Relaxed structures: CaYPt4In2

Films of CaYPt4In2 with (11-20) faces were cut to different thicknesses. Each has the bulk's composition, and bare surfaces. The in-plane lattice was held at the bulk's, and all atoms relaxed.

CaYPt4In2 (P-6m2), relaxed in PBEsol:
{"group": "P-6m2", "cell": {"a": 4.536, "c": 8.896}, "sites": [["Ca", "1a", 0, 0, 0], ["In", "2i", "2/3", "1/3", 0.2445], ["Pt", "2g", 0, 0, 0.3429], ["Pt", "2h", "1/3", "2/3", 0.1637], ["Y", "1d", "1/3", "2/3", 0.5]]}

The (11-20) surface of CaYPt4In2 (P-6m2), 4.5 Å film, relaxed in r2SCAN:
16
Lattice="9.0383 0 0 0 7.8853 0 0 0 15.2678" pbc="T T F"
Ca 0 3.822 6.326
In 2.21 6.58 6.367
In 6.828 6.58 6.367
Y 4.519 1.462 6.57
Pt 1.355 1.236 6.726
Pt 7.683 1.236 6.726
Pt 3.168 3.999 6.713
Pt 5.871 3.999 6.713
Pt 1.355 5.178 8.541
Pt 7.683 5.178 8.541
Pt 3.168 0.056 8.555
Pt 5.871 0.056 8.555
Y 4.519 5.405 8.698
In 2.21 2.637 8.901
In 6.828 2.637 8.901
Ca 0 7.765 8.942

The (11-20) surface of CaYPt4In2 (P-6m2), 4.5 Å film, relaxed in PBEsol:
16
Lattice="8.8963 0 0 0 7.8572 0 0 0 15.2678" pbc="T T F"
Ca 0 3.812 6.343
In 2.182 6.557 6.362
In 6.714 6.557 6.362
Y 4.448 1.451 6.578
Pt 1.352 1.245 6.718
Pt 7.544 1.245 6.718
Pt 3.106 3.972 6.701
Pt 5.79 3.972 6.701
Pt 1.352 5.173 8.55
Pt 7.544 5.173 8.55
Pt 3.106 0.043 8.567
Pt 5.79 0.043 8.567
Y 4.448 5.38 8.689
In 2.182 2.628 8.905
In 6.714 2.628 8.905
Ca 0 7.74 8.925

The (11-20) surface of CaYPt4In2 (P-6m2), 6.8 Å film, relaxed in r2SCAN:
24
Lattice="9.0383 0 0 0 7.8853 0 0 0 17.5357" pbc="T T F"
Ca 0 3.87 6.353
In 2.235 6.56 6.5
In 6.804 6.56 6.5
Pt 1.416 1.246 6.596
Pt 7.622 1.246 6.596
Y 4.519 1.42 6.602
Pt 3.158 3.98 6.663
Pt 5.88 3.98 6.663
Pt 3.147 0.034 8.768
Pt 5.892 0.034 8.768
In 2.127 2.644 8.768
In 6.912 2.644 8.768
Pt 1.362 5.25 8.768
Pt 7.676 5.25 8.768
Y 4.519 5.293 8.768
Ca 0 7.864 8.768
Pt 1.416 1.246 10.939
Pt 7.622 1.246 10.939
Y 4.519 1.42 10.934
Pt 3.158 3.98 10.873
Pt 5.88 3.98 10.873
In 2.235 6.56 11.035
In 6.804 6.56 11.035
Ca 0 3.87 11.182

The (11-20) surface of CaYPt4In2 (P-6m2), 6.8 Å film, relaxed in PBEsol:
24
Lattice="8.8963 0 0 0 7.8572 0 0 0 17.5357" pbc="T T F"
Ca 0 3.857 6.356
In 2.204 6.537 6.502
In 6.692 6.537 6.502
Pt 1.396 1.244 6.6
Pt 7.5 1.244 6.6
Y 4.448 1.422 6.614
Pt 3.099 3.964 6.666
Pt 5.798 3.964 6.666
Pt 3.088 0.036 8.768
Pt 5.808 0.036 8.768
In 2.083 2.631 8.768
In 6.813 2.631 8.768
Pt 1.351 5.227 8.768
Pt 7.545 5.227 8.768
Y 4.448 5.274 8.768
Ca 0 7.828 8.768
Pt 1.396 1.244 10.936
Pt 7.5 1.244 10.936
Y 4.448 1.422 10.921
Pt 3.099 3.964 10.869
Pt 5.798 3.964 10.869
In 2.204 6.537 11.034
In 6.692 6.537 11.034
Ca 0 3.857 11.179

The (11-20) surface of CaYPt4In2 (P-6m2), 9.1 Å film, relaxed in r2SCAN:
32
Lattice="9.0383 0 0 0 7.8853 0 0 0 19.8035" pbc="T T F"
Ca 0 3.834 6.372
In 2.267 6.566 6.44
In 6.771 6.566 6.44
Pt 1.478 1.259 6.584
Pt 7.561 1.259 6.584
Y 4.519 1.458 6.61
Pt 3.139 3.987 6.695
Pt 5.899 3.987 6.695
Ca 0 0.004 8.738
Pt 1.408 5.264 8.723
Pt 7.63 5.264 8.723
Pt 3.123 7.875 8.745
Pt 5.915 7.875 8.745
In 2.143 2.625 8.814
In 6.895 2.625 8.814
Y 4.519 5.263 8.831
Y 4.519 1.32 10.973
In 2.143 6.568 10.99
In 6.895 6.568 10.99
Pt 1.408 1.321 11.081
Pt 7.63 1.321 11.081
Ca 0 3.946 11.066
Pt 3.123 3.933 11.059
Pt 5.915 3.933 11.059
Pt 3.139 0.045 13.108
Pt 5.899 0.045 13.108
Pt 1.478 5.202 13.219
Pt 7.561 5.202 13.219
Y 4.519 5.401 13.193
In 2.267 2.624 13.364
In 6.771 2.624 13.364
Ca 0 7.776 13.432

The (11-20) surface of CaYPt4In2 (P-6m2), 9.1 Å film, relaxed in PBEsol:
32
Lattice="8.8963 0 0 0 7.8572 0 0 0 19.8035" pbc="T T F"
Ca 0 3.831 6.373
In 2.249 6.549 6.438
In 6.647 6.549 6.438
Pt 1.435 1.259 6.595
Pt 7.461 1.259 6.595
Y 4.448 1.451 6.624
Pt 3.083 3.967 6.702
Pt 5.813 3.967 6.702
Ca 0 0 8.749
Pt 1.397 5.244 8.718
Pt 7.499 5.244 8.718
Pt 3.065 7.847 8.747
Pt 5.832 7.847 8.747
In 2.102 2.611 8.819
In 6.794 2.611 8.819
Y 4.448 5.241 8.837
Y 4.448 1.312 10.966
In 2.102 6.54 10.984
In 6.794 6.54 10.984
Pt 1.397 1.315 11.086
Pt 7.499 1.315 11.086
Ca 0 3.929 11.055
Pt 3.065 3.918 11.057
Pt 5.832 3.918 11.057
Pt 3.083 0.038 13.101
Pt 5.813 0.038 13.101
Pt 1.435 5.188 13.209
Pt 7.461 5.188 13.209
Y 4.448 5.379 13.179
In 2.249 2.62 13.366
In 6.647 2.62 13.366
Ca 0 7.76 13.431

The (11-20) surface of CaYPt4In2 (P-6m2), 11.3 Å film, relaxed in r2SCAN:
40
Lattice="9.0383 0 0 0 7.8853 0 0 0 22.0714" pbc="T T F"
Ca 0 3.876 6.365
In 2.279 6.582 6.453
In 6.759 6.582 6.453
Pt 1.422 1.248 6.571
Pt 7.616 1.248 6.571
Y 4.519 1.426 6.637
Pt 3.161 4.002 6.673
Pt 5.877 4.002 6.673
Pt 1.418 5.265 8.719
Pt 7.62 5.265 8.719
Pt 3.114 0 8.775
Pt 5.924 0 8.775
In 2.15 2.631 8.759
In 6.889 2.631 8.759
Y 4.519 5.281 8.821
Ca 0 7.874 8.757
Pt 1.504 1.31 11.036
Y 4.519 1.291 11.036
Pt 7.535 1.31 11.036
Ca 0 3.943 11.036
Pt 3.101 3.906 11.036
Pt 5.937 3.906 11.036
In 2.16 6.534 11.036
In 6.878 6.534 11.036
Pt 3.114 0 13.296
Pt 5.924 0 13.296
In 2.15 2.631 13.312
In 6.889 2.631 13.312
Y 4.519 5.281 13.25
Ca 0 7.874 13.314
Pt 1.418 5.265 13.352
Pt 7.62 5.265 13.352
Y 4.519 1.426 15.434
Pt 3.161 4.002 15.399
Pt 5.877 4.002 15.399
Pt 1.422 1.248 15.5
Pt 7.616 1.248 15.5
In 2.279 6.582 15.618
In 6.759 6.582 15.618
Ca 0 3.876 15.706

The (11-20) surface of CaYPt4In2 (P-6m2), 11.3 Å film, relaxed in PBEsol:
40
Lattice="8.8963 0 0 0 7.8572 0 0 0 22.0714" pbc="T T F"
Ca 0 3.866 6.376
In 2.26 6.562 6.46
In 6.637 6.562 6.46
Pt 1.415 1.26 6.582
Pt 7.482 1.26 6.582
Y 4.448 1.423 6.655
Pt 3.097 3.977 6.683
Pt 5.799 3.977 6.683
Pt 1.405 5.247 8.725
Pt 7.492 5.247 8.725
Ca 0 7.842 8.745
In 2.111 2.62 8.78
In 6.785 2.62 8.78
Y 4.448 5.259 8.823
Pt 3.056 7.855 8.789
Pt 5.84 7.855 8.789
Pt 1.46 1.295 11.036
Y 4.448 1.284 11.036
Pt 7.436 1.295 11.036
Ca 0 3.937 11.036
Pt 3.048 3.894 11.036
Pt 5.848 3.894 11.036
In 2.122 6.509 11.036
In 6.774 6.509 11.036
Y 4.448 5.259 13.249
In 2.111 2.62 13.292
In 6.785 2.62 13.292
Pt 1.405 5.247 13.347
Pt 7.492 5.247 13.347
Ca 0 7.842 13.326
Pt 3.056 7.855 13.283
Pt 5.84 7.855 13.283
Y 4.448 1.423 15.417
Pt 3.097 3.977 15.388
Pt 5.799 3.977 15.388
Pt 1.415 1.26 15.489
Pt 7.482 1.26 15.489
In 2.26 6.562 15.611
In 6.637 6.562 15.611
Ca 0 3.866 15.695
